Relaxed structures: WReS2Se2

In WReS2Se2 at 6 GPa, every W atom was replaced by Ti, Nb or Mo. Each began in the structure of WReS2Se2, and the atoms and the lattice relaxed at 6 GPa within its symmetry.

TiReS2Se2 (P-6m2), at 6 GPa, spin-polarized, relaxed in PBE+D3(BJ) (GPAW):
{"group": "P-6m2", "cell": {"a": 3.247, "c": 11.416}, "sites": [["Re", "1e", "2/3", "1/3", 0], ["S", "2g", 0, 0, 0.1292], ["Se", "2i", "2/3", "1/3", 0.3555], ["Ti", "1b", 0, 0, 0.5]]}

NbReS2Se2 (P-6m2), at 6 GPa, relaxed in PBE+D3(BJ) (GPAW):
{"group": "P-6m2", "cell": {"a": 3.235, "c": 11.5}, "sites": [["Nb", "1b", 0, 0, 0.5], ["Re", "1e", "2/3", "1/3", 0], ["S", "2g", 0, 0, 0.1293], ["Se", "2i", "2/3", "1/3", 0.3493]]}

MoReS2Se2 (P-6m2), at 6 GPa, relaxed in PBE+D3(BJ) (GPAW):
{"group": "P-6m2", "cell": {"a": 3.167, "c": 11.659}, "sites": [["Mo", "1b", 0, 0, 0.5], ["Re", "1e", "2/3", "1/3", 0], ["S", "2g", 0, 0, 0.1309], ["Se", "2i", "2/3", "1/3", 0.3541]]}
